Relaxed structures: CoCu3

Biaxial strain was applied to CoCu3 in the (11-20) plane. Positive strain is tensile. Indices refer to the conventional cell of the ordered crystal (R-3m). On the cubic axes of the simpler crystal in which Co and Cu aren't told apart, (11-20) is of the type {110}. The atoms and the rest of the lattice relaxed, so that the only stress is the imposed one.

CoCu3 (R-3m), -1.5% biaxial strain in the (11-20) plane, spin-polarized, relaxed in PBEsol:
{"group": "C2/m", "cell": {"a": 4.246, "b": 2.523, "c": 8.259, "beta": 99.87}, "sites": [["Co", "2a", 0, 0, 0], ["Cu", "2d", 0, 0.5, 0.5], ["Cu", "4i", 0.2485, 0.5, 0.2485]]}

CoCu3 (R-3m), -3% biaxial strain in the (11-20) plane, spin-polarized, relaxed in PBEsol:
{"group": "C2/m", "cell": {"a": 4.181, "b": 2.561, "c": 8.133, "beta": 99.87}, "sites": [["Co", "2a", 0, 0, 0], ["Cu", "2d", 0, 0.5, 0.5], ["Cu", "4i", 0.2476, 0.5, 0.2486]]}

CoCu3 (R-3m), -4.5% biaxial strain in the (11-20) plane, spin-polarized, relaxed in PBEsol:
{"group": "C2/m", "cell": {"a": 4.117, "b": 2.608, "c": 8.007, "beta": 99.87}, "sites": [["Co", "2a", 0, 0, 0], ["Cu", "2d", 0, 0.5, 0.5], ["Cu", "4i", 0.2467, 0.5, 0.2487]]}

CoCu3 (R-3m), -4.5% biaxial strain in the (11-20) plane, other dimensions held, spin-polarized, relaxed in PBEsol:
{"group": "C2/m", "cell": {"a": 4.117, "b": 2.489, "c": 8.007, "beta": 99.87}, "sites": [["Co", "2a", 0, 0, 0], ["Cu", "2d", 0, 0.5, 0.5], ["Cu", "4i", 0.2481, 0.5, 0.2488]]}
